Relaxed structures: Fe3B2

Films of Fe3B2 with (101) faces were cut to different thicknesses. Each has the bulk's composition, and bare surfaces. The in-plane lattice was held at the bulk's, and all atoms relaxed.

The (101) surface of Fe3B2 (P4/mbm), 3.8 Å film, spin-polarized, relaxed in PBEsol:
15
Lattice="5.4284 0 0 0 6.1248 0 0 0 16.3671" pbc="T T F"
Fe 3.643 4.674 6.674
B 0.667 1.808 6.798
Fe 2.696 2.409 6.982
B 4.802 2.94 7.119
Fe 1.685 0.234 7.474
Fe 4.528 0.872 7.722
B 2.026 4.242 7.828
Fe 0 4.812 8.184
B 3.403 5.382 8.539
Fe 0.901 2.627 8.645
Fe 3.744 3.264 8.893
B 0.627 0.558 9.248
Fe 2.733 1.089 9.386
B 4.762 1.691 9.569
Fe 1.785 4.949 9.693

The (101) surface of Fe3B2 (P4/mbm), 3.8 Å film, spin-polarized, relaxed in r2SCAN (doubtful):
15
Lattice="5.527 0 0 0 6.2397 0 0 0 16.3671" pbc="T T F"
Fe 3.77 4.753 6.571
B 0.656 1.885 6.829
Fe 2.726 2.493 6.946
B 4.891 2.964 7.064
Fe 1.748 0.259 7.437
Fe 4.551 0.832 7.636
B 2.14 4.347 7.862
Fe 0 4.902 8.184
B 3.387 5.457 8.505
Fe 0.976 2.732 8.731
Fe 3.779 3.305 8.93
B 0.636 0.601 9.303
Fe 2.801 1.071 9.421
B 4.871 1.679 9.538
Fe 1.757 5.051 9.796

The (101) surface of Fe3B2 (P4/mbm), 5.0 Å film, spin-polarized, relaxed in PBEsol:
20
Lattice="5.4284 0 0 0 6.1248 0 0 0 17.6239" pbc="T T F"
Fe 3.642 4.566 6.678
B 0.681 1.768 6.798
Fe 2.694 2.389 6.929
B 4.795 2.918 7.143
Fe 1.673 0.221 7.533
Fe 4.58 0.992 7.827
B 2.037 4.268 7.811
Fe 0.005 4.767 8.107
B 3.356 5.465 8.404
Fe 0.964 2.652 8.627
Fe 3.678 3.252 8.997
B 0.642 0.44 9.22
Fe 2.719 1.138 9.517
B 4.752 1.636 9.813
Fe 1.866 4.913 9.797
Fe 4.388 5.683 10.091
B 2.081 2.987 10.481
Fe 5.408 3.516 10.694
B 3.395 4.136 10.826
Fe 0.928 1.339 10.946

The (101) surface of Fe3B2 (P4/mbm), 5.0 Å film, spin-polarized, relaxed in r2SCAN (doubtful):
20
Lattice="5.527 0 0 0 6.2397 0 0 0 17.6239" pbc="T T F"
Fe 3.791 4.713 6.581
B 0.643 1.837 6.751
Fe 2.717 2.482 6.901
B 4.892 2.943 7.053
Fe 1.749 0.253 7.439
Fe 4.591 0.907 7.715
B 2.108 4.374 7.853
Fe 0.026 4.857 8.147
B 3.38 5.503 8.447
Fe 0.974 2.689 8.648
Fe 3.737 3.326 8.976
B 0.617 0.512 9.176
Fe 2.79 1.158 9.477
B 4.872 1.641 9.771
Fe 1.828 5.108 9.909
Fe 4.512 5.762 10.185
B 2.128 3.072 10.571
Fe 5.481 3.533 10.723
B 3.406 4.178 10.873
Fe 1.028 1.302 11.043

The (101) surface of Fe3B2 (P4/mbm), 6.3 Å film, spin-polarized, relaxed in PBEsol:
25
Lattice="5.4284 0 0 0 6.1248 0 0 0 18.8807" pbc="T T F"
Fe 3.639 4.588 6.676
B 0.685 1.797 6.8
Fe 2.709 2.4 6.962
B 4.794 2.934 7.15
Fe 1.665 0.22 7.49
Fe 4.558 0.975 7.804
B 2.026 4.275 7.806
Fe 0.007 4.775 8.097
B 3.354 5.44 8.433
Fe 0.958 2.656 8.663
Fe 3.623 3.332 9.031
B 0.643 0.5 9.169
Fe 2.714 1.093 9.44
B 4.786 1.685 9.712
Fe 1.805 4.978 9.849
Fe 4.47 5.654 10.218
B 2.074 2.87 10.448
Fe 5.421 3.535 10.784
Fe 0.871 1.21 11.076
B 3.403 4.035 11.074
Fe 3.763 1.966 11.391
B 0.634 5.376 11.731
Fe 2.719 5.91 11.919
B 4.744 0.388 12.081
Fe 1.789 3.722 12.205

The (101) surface of Fe3B2 (P4/mbm), 6.3 Å film, spin-polarized, relaxed in r2SCAN (doubtful):
25
Lattice="5.527 0 0 0 6.2397 0 0 0 18.8807" pbc="T T F"
Fe 3.784 4.703 6.549
B 0.648 1.829 6.763
Fe 2.73 2.481 6.928
B 4.887 2.934 7.066
Fe 1.733 0.225 7.42
Fe 4.587 0.893 7.72
B 2.097 4.372 7.818
Fe 0.013 4.856 8.127
B 3.377 5.49 8.429
Fe 0.977 2.693 8.642
Fe 3.719 3.366 8.977
B 0.632 0.534 9.167
Fe 2.764 1.113 9.44
B 4.895 1.692 9.714
Fe 1.808 5.1 9.904
Fe 4.55 5.773 10.239
B 2.15 2.976 10.451
Fe 5.514 3.61 10.754
B 3.43 4.094 11.062
Fe 0.94 1.333 11.16
Fe 3.794 2.002 11.461
B 0.64 5.532 11.815
Fe 2.797 5.985 11.953
B 4.879 0.397 12.118
Fe 1.743 3.763 12.332

The (101) surface of Fe3B2 (P4/mbm), 7.5 Å film, spin-polarized, relaxed in PBEsol:
30
Lattice="5.4284 0 0 0 6.1248 0 0 0 20.1374" pbc="T T F"
Fe 3.649 4.6 6.698
B 0.688 1.785 6.786
Fe 2.708 2.406 6.952
B 4.798 2.927 7.131
Fe 1.676 0.217 7.497
Fe 4.56 0.97 7.806
B 2.021 4.284 7.798
Fe 0.007 4.772 8.135
B 3.36 5.447 8.463
Fe 0.965 2.65 8.638
Fe 3.625 3.33 9.031
B 0.647 0.519 9.165
Fe 2.719 1.108 9.421
B 4.782 1.68 9.728
Fe 1.793 4.982 9.884
Fe 4.507 5.734 10.254
B 2.068 2.911 10.41
Fe 0.004 3.484 10.716
B 3.361 4.073 10.973
Fe 0.911 1.261 11.106
Fe 3.679 1.941 11.499
B 0.646 5.269 11.675
Fe 2.721 5.944 12.002
B 4.735 0.307 12.34
Fe 1.846 3.621 12.331
Fe 4.39 4.375 12.64
B 2.084 1.665 13.007
Fe 5.423 2.185 13.186
B 3.403 2.806 13.351
Fe 0.935 6.116 13.439

The (101) surface of Fe3B2 (P4/mbm), 7.5 Å film, spin-polarized, relaxed in r2SCAN (doubtful):
30
Lattice="5.527 0 0 0 6.2397 0 0 0 20.1374" pbc="T T F"
Fe 3.786 4.71 6.555
B 0.643 1.827 6.745
Fe 2.723 2.485 6.906
B 4.89 2.942 7.052
Fe 1.737 0.227 7.416
Fe 4.584 0.907 7.702
B 2.107 4.377 7.816
Fe 0.013 4.861 8.126
B 3.389 5.496 8.436
Fe 0.988 2.69 8.627
Fe 3.726 3.365 8.988
B 0.634 0.536 9.14
Fe 2.769 1.122 9.415
B 4.894 1.676 9.691
Fe 1.807 5.092 9.885
Fe 4.57 5.825 10.252
B 2.13 3.001 10.447
Fe 0.006 3.556 10.722
B 3.397 4.141 10.997
Fe 0.963 1.313 11.149
Fe 3.751 1.988 11.511
B 0.625 5.421 11.701
Fe 2.776 6.056 12.012
B 4.87 0.3 12.321
Fe 1.821 3.771 12.436
Fe 4.501 4.451 12.721
B 2.127 1.735 13.085
Fe 5.487 2.192 13.231
B 3.406 2.85 13.392
Fe 1.023 6.207 13.582
